Relaxed structures: Y4SnSbSe2

In Y4SnSbSe2, a fraction x of the Se atoms was replaced by S. Every composition used one cell of 8 atoms with 2 of these sites, and the atoms and the lattice relaxed.

Y4SnSbSe2 (P2/m), relaxed in PBEsol (our DFT code):
{"group": "P2/m", "cell": {"a": 7.239, "b": 4.188, "c": 7.272, "beta": 109.47}, "sites": [["Sb", "1f", 0, 0.5, 0.5], ["Se", "1e", 0.5, 0.5, 0], ["Se", "1g", 0.5, 0, 0.5], ["Sn", "1a", 0, 0, 0], ["Y", "2m", 0.2585, 0, 0.7551], ["Y", "2n", 0.2583, 0.5, 0.2512]]}

Y4SnSbSe2 (P2/m), relaxed in vdW-DF2 (VASP):
{"group": "P2/m", "cell": {"a": 7.531, "b": 4.367, "c": 7.569, "beta": 109.53}, "sites": [["Sb", "1f", 0, 0.5, 0.5], ["Se", "1e", 0.5, 0.5, 0], ["Se", "1g", 0.5, 0, 0.5], ["Sn", "1a", 0, 0, 0], ["Y", "2m", 0.2524, 0, 0.7551], ["Y", "2n", 0.2514, 0.5, 0.2469]]}

Y4SnSbSe2 (P2/m), relaxed in r2SCAN+SOC (our DFT code):
{"group": "P2/m", "cell": {"a": 7.341, "b": 4.258, "c": 7.378, "beta": 109.53}, "sites": [["Sb", "1f", 0, 0.5, 0.5], ["Se", "1e", 0.5, 0.5, 0], ["Se", "1g", 0.5, 0, 0.5], ["Sn", "1a", 0, 0, 0], ["Y", "2m", 0.2545, 0, 0.7549], ["Y", "2n", 0.2536, 0.5, 0.2483]]}

Y4SnSbSe2 (P2/m), relaxed in HSE06 (our DFT code):
{"group": "P2/m", "cell": {"a": 7.318, "b": 4.245, "c": 7.367, "beta": 109.63}, "sites": [["Sb", "1f", 0, 0.5, 0.5], ["Se", "1e", 0.5, 0.5, 0], ["Se", "1g", 0.5, 0, 0.5], ["Sn", "1a", 0, 0, 0], ["Y", "2m", 0.2545, 0, 0.7551], ["Y", "2n", 0.2539, 0.5, 0.2487]]}

Y4SnSbSe2 (P2/m), relaxed in LDA (SIESTA):
{"group": "P2/m", "cell": {"a": 7.189, "b": 4.156, "c": 7.219, "beta": 109.47}, "sites": [["Sb", "1f", 0, 0.5, 0.5], ["Se", "1e", 0.5, 0.5, 0], ["Se", "1g", 0.5, 0, 0.5], ["Sn", "1a", 0, 0, 0], ["Y", "2m", 0.2578, 0, 0.755], ["Y", "2n", 0.2577, 0.5, 0.251]]}

Y4SnSbSeS (P2/m), relaxed in PBEsol (our DFT code):
{"group": "P2/m", "cell": {"a": 7.175, "b": 4.139, "c": 7.207, "beta": 109.4}, "sites": [["S", "1e", 0.5, 0.5, 0], ["Sb", "1f", 0, 0.5, 0.5], ["Se", "1g", 0.5, 0, 0.5], ["Sn", "1a", 0, 0, 0], ["Y", "2m", 0.2665, 0, 0.7622], ["Y", "2n", 0.2632, 0.5, 0.2487]]}

Y4SnSbSeS (P2/m), relaxed in vdW-DF2 (VASP):
{"group": "P2/m", "cell": {"a": 7.445, "b": 4.319, "c": 7.497, "beta": 109.51}, "sites": [["S", "1e", 0.5, 0.5, 0], ["Sb", "1f", 0, 0.5, 0.5], ["Se", "1g", 0.5, 0, 0.5], ["Sn", "1a", 0, 0, 0], ["Y", "2m", 0.2604, 0, 0.7619], ["Y", "2n", 0.2565, 0.5, 0.2442]]}

Y4SnSbSeS (P2/m), relaxed in r2SCAN+SOC (our DFT code):
{"group": "P2/m", "cell": {"a": 7.264, "b": 4.216, "c": 7.315, "beta": 109.52}, "sites": [["S", "1e", 0.5, 0.5, 0], ["Sb", "1f", 0, 0.5, 0.5], ["Se", "1g", 0.5, 0, 0.5], ["Sn", "1a", 0, 0, 0], ["Y", "2m", 0.2617, 0, 0.7611], ["Y", "2n", 0.2581, 0.5, 0.2459]]}

Y4SnSbSeS (P2/m), relaxed in HSE06 (our DFT code):
{"group": "P2/m", "cell": {"a": 7.244, "b": 4.2, "c": 7.306, "beta": 109.6}, "sites": [["S", "1e", 0.5, 0.5, 0], ["Sb", "1f", 0, 0.5, 0.5], ["Se", "1g", 0.5, 0, 0.5], ["Sn", "1a", 0, 0, 0], ["Y", "2m", 0.2617, 0, 0.7614], ["Y", "2n", 0.2586, 0.5, 0.2463]]}

Y4SnSbSeS (P2/m), relaxed in LDA (SIESTA):
{"group": "P2/m", "cell": {"a": 7.12, "b": 4.106, "c": 7.154, "beta": 109.4}, "sites": [["S", "1e", 0.5, 0.5, 0], ["Sb", "1f", 0, 0.5, 0.5], ["Se", "1g", 0.5, 0, 0.5], ["Sn", "1a", 0, 0, 0], ["Y", "2m", 0.267, 0, 0.763], ["Y", "2n", 0.2631, 0.5, 0.2482]]}

Y4SnSbS2 (P2/m), relaxed in PBEsol (our DFT code):
{"group": "P2/m", "cell": {"a": 7.119, "b": 4.056, "c": 7.156, "beta": 109.09}, "sites": [["S", "1f", 0, 0.5, 0.5], ["S", "1g", 0.5, 0, 0.5], ["Sb", "1e", 0.5, 0.5, 0], ["Sn", "1a", 0, 0, 0], ["Y", "2m", 0.2411, 0, 0.7276], ["Y", "2n", 0.2588, 0.5, 0.2734]]}

Y4SnSbS2 (P2/m), relaxed in vdW-DF2 (VASP):
{"group": "P2/m", "cell": {"a": 7.377, "b": 4.267, "c": 7.403, "beta": 109.49}, "sites": [["S", "1e", 0.5, 0.5, 0], ["S", "1g", 0.5, 0, 0.5], ["Sb", "1f", 0, 0.5, 0.5], ["Sn", "1a", 0, 0, 0], ["Y", "2m", 0.2654, 0, 0.759], ["Y", "2n", 0.2646, 0.5, 0.2521]]}

Y4SnSbS2 (P2/m), relaxed in HSE06 (our DFT code):
{"group": "P2/m", "cell": {"a": 7.183, "b": 4.155, "c": 7.218, "beta": 109.55}, "sites": [["S", "1e", 0.5, 0.5, 0], ["S", "1g", 0.5, 0, 0.5], ["Sb", "1f", 0, 0.5, 0.5], ["Sn", "1a", 0, 0, 0], ["Y", "2m", 0.2664, 0, 0.7586], ["Y", "2n", 0.2659, 0.5, 0.2533]]}

Y4SnSbS2 (P2/m), relaxed in LDA (SIESTA):
{"group": "P2/m", "cell": {"a": 7.052, "b": 4.022, "c": 7.107, "beta": 109.03}, "sites": [["S", "1f", 0, 0.5, 0.5], ["S", "1g", 0.5, 0, 0.5], ["Sb", "1e", 0.5, 0.5, 0], ["Sn", "1a", 0, 0, 0], ["Y", "2m", 0.2409, 0, 0.7262], ["Y", "2n", 0.2591, 0.5, 0.2748]]}
